Relaxed structures: Cu2I4BrCl

In Cu2I4BrCl, every Cu atom was replaced by Ag or Au. Each began in the structure of Cu2I4BrCl, and the atoms and the lattice relaxed within its symmetry.

Cu2I4BrCl (Pm), relaxed in PBEsol (VASP):
{"group": "Pm", "cell": {"a": 3.992, "b": 11.955, "c": 5.16, "beta": 103.36}, "sites": [["Br", "1a", 0.5097, 0, 0.6177], ["Cl", "1b", 0.4896, 0.5, 0.3658], ["Cu", "1a", 0.0875, 0, 0.8949], ["Cu", "1b", 0.9275, 0.5, 0.1249], ["I", "2c", 0.1663, 0.1729, 0.183], ["I", "2c", 0.8266, 0.3324, 0.8154]]}

Cu2I4BrCl (Pm), relaxed in HSE06 (VASP):
{"group": "Pm", "cell": {"a": 4.14, "b": 12.143, "c": 5.414, "beta": 105.37}, "sites": [["Br", "1a", 0.4629, 0, 0.6153], ["Cl", "1b", 0.5352, 0.5, 0.3675], ["Cu", "1a", 0.0539, 0, 0.8784], ["Cu", "1b", 0.9596, 0.5, 0.1417], ["I", "2c", 0.1452, 0.1739, 0.1742], ["I", "2c", 0.849, 0.3305, 0.8244]]}

Cu2I4BrCl (Pm), relaxed in PBEsol+D3 (SIESTA):
{"group": "Pm", "cell": {"a": 3.954, "b": 11.803, "c": 5.014, "beta": 101.76}, "sites": [["Br", "1a", 0.5659, 0, 0.6064], ["Cl", "1b", 0.4343, 0.5, 0.378], ["Cu", "1a", 0.1416, 0, 0.8929], ["Cu", "1b", 0.8713, 0.5, 0.1321], ["I", "2c", 0.181, 0.1764, 0.1922], ["I", "2c", 0.8123, 0.3302, 0.8031]]}

Ag2I4BrCl (Pm), relaxed in PBEsol (VASP):
{"group": "Pm", "cell": {"a": 4.239, "b": 12.515, "c": 5.28, "beta": 103.31}, "sites": [["Ag", "1a", 0.0865, 0, 0.8555], ["Ag", "1b", 0.9338, 0.5, 0.1665], ["Br", "1a", 0.4981, 0, 0.5469], ["Cl", "1b", 0.5084, 0.5, 0.4421], ["I", "2c", 0.1579, 0.178, 0.172], ["I", "2c", 0.8288, 0.329, 0.8225]]}

Ag2I4BrCl (Pm), relaxed in BEEF-vdW (VASP):
{"group": "Pm", "cell": {"a": 4.524, "b": 13.09, "c": 5.593, "beta": 105.39}, "sites": [["Ag", "1a", 0.0585, 0, 0.8469], ["Ag", "1b", 0.9601, 0.5, 0.1759], ["Br", "1a", 0.4597, 0, 0.5541], ["Cl", "1b", 0.5447, 0.5, 0.4354], ["I", "2c", 0.1415, 0.1792, 0.1682], ["I", "2c", 0.847, 0.3276, 0.8257]]}

Ag2I4BrCl (Pm), relaxed in HSE06 (VASP):
{"group": "Pm", "cell": {"a": 4.443, "b": 12.833, "c": 5.55, "beta": 106.09}, "sites": [["Ag", "1a", 0.0441, 0, 0.8413], ["Ag", "1b", 0.9724, 0.5, 0.1816], ["Br", "1a", 0.4434, 0, 0.5557], ["Cl", "1b", 0.5595, 0.5, 0.4333], ["I", "2c", 0.1384, 0.1788, 0.1655], ["I", "2c", 0.8519, 0.328, 0.8286]]}

Au2I4BrCl (Pm), unstable to distortion according to a learned potential, relaxed in PBEsol (VASP):
{"group": "Pm", "cell": {"a": 4.244, "b": 12.325, "c": 5.556, "beta": 105.92}, "sites": [["Au", "1a", 0.2042, 0, 0.9005], ["Au", "1b", 0.0411, 0.5, 0.0771], ["Br", "1a", 0.4943, 0, 0.5671], ["Cl", "1b", 0.4691, 0.5, 0.4528], ["I", "2c", 0.1129, 0.1698, 0.1763], ["I", "2c", 0.7827, 0.3259, 0.8249]]}

Au2I4BrCl (Pm), unstable to distortion according to a learned potential, relaxed in BEEF-vdW (VASP):
{"group": "Pm", "cell": {"a": 4.624, "b": 12.712, "c": 5.812, "beta": 107.06}, "sites": [["Au", "1a", 0.1962, 0, 0.9093], ["Au", "1b", 0.0685, 0.5, 0.0734], ["Br", "1a", 0.4462, 0, 0.5727], ["Cl", "1b", 0.4865, 0.5, 0.4447], ["I", "2c", 0.0953, 0.1713, 0.1746], ["I", "2c", 0.806, 0.3252, 0.8253]]}

Au2I4BrCl (Pm), unstable to distortion according to a learned potential, relaxed in PBEsol+D3 (SIESTA):
{"group": "Pm", "cell": {"a": 4.01, "b": 11.557, "c": 5.515, "beta": 103.24}, "sites": [["Au", "1a", 0.2564, 0, 0.9237], ["Au", "1b", 0.0639, 0.5, 0.0644], ["Br", "1a", 0.5412, 0, 0.5696], ["Cl", "1b", 0.5284, 0.5, 0.4175], ["I", "2c", 0.0784, 0.1757, 0.2068], ["I", "2c", 0.7267, 0.3174, 0.8055]]}

Au2I4BrCl (Pm), held on the lattice of Cu2I4BrCl, relaxed in r2SCAN (VASP):
{"group": "Pm", "cell": {"a": 4.073, "b": 12.137, "c": 5.265, "beta": 103.01}, "sites": [["Au", "1a", 0.2695, 0, 0.9061], ["Au", "1b", 0.697, 0.5, 0.099], ["Br", "1a", 0.6025, 0, 0.5567], ["Cl", "1b", 0.4095, 0.5, 0.4435], ["I", "2c", 0.181, 0.1806, 0.1836], ["I", "2c", 0.8298, 0.3279, 0.8137]]}

Au2I4BrCl (Pm), held on the lattice of Cu2I4BrCl, relaxed in PBEsol (VASP):
{"group": "Pm", "cell": {"a": 3.992, "b": 11.955, "c": 5.16, "beta": 103.36}, "sites": [["Au", "1a", 0.2647, 0, 0.9002], ["Au", "1b", 0.6985, 0.5, 0.1048], ["Br", "1a", 0.6145, 0, 0.5539], ["Cl", "1b", 0.3968, 0.5, 0.446], ["I", "2c", 0.1933, 0.1808, 0.188], ["I", "2c", 0.8195, 0.328, 0.8095]]}

Au2I4BrCl (Pm), held on the lattice of Cu2I4BrCl, relaxed in BEEF-vdW (VASP):
{"group": "Pm", "cell": {"a": 4.185, "b": 12.475, "c": 5.466, "beta": 104.46}, "sites": [["Au", "1a", 0.2631, 0, 0.9043], ["Au", "1b", 0.7091, 0.5, 0.1005], ["Br", "1a", 0.5753, 0, 0.5557], ["Cl", "1b", 0.4407, 0.5, 0.4444], ["I", "2c", 0.1724, 0.1795, 0.1798], ["I", "2c", 0.8336, 0.3283, 0.8177]]}

Au2I4BrCl (Pm), held on the lattice of Cu2I4BrCl, relaxed in HSE06 (VASP):
{"group": "Pm", "cell": {"a": 4.132, "b": 12.127, "c": 5.405, "beta": 105.34}, "sites": [["Au", "1a", 0.2433, 0, 0.897], ["Au", "1b", 0.7219, 0.5, 0.1056], ["Br", "1a", 0.566, 0, 0.5603], ["Cl", "1b", 0.4503, 0.5, 0.4418], ["I", "2c", 0.1751, 0.1804, 0.1788], ["I", "2c", 0.8342, 0.3275, 0.8189]]}

Au2I4BrCl (Pm), held on the lattice of Cu2I4BrCl, relaxed in PBEsol+D3 (SIESTA):
{"group": "Pm", "cell": {"a": 3.955, "b": 11.808, "c": 5.013, "beta": 101.77}, "sites": [["Au", "1a", 0.3097, 0, 0.8974], ["Au", "1b", 0.6684, 0.5, 0.1158], ["Br", "1a", 0.6677, 0, 0.5394], ["Cl", "1b", 0.3368, 0.5, 0.4585], ["I", "2c", 0.1991, 0.1844, 0.1981], ["I", "2c", 0.8096, 0.3256, 0.7963]]}
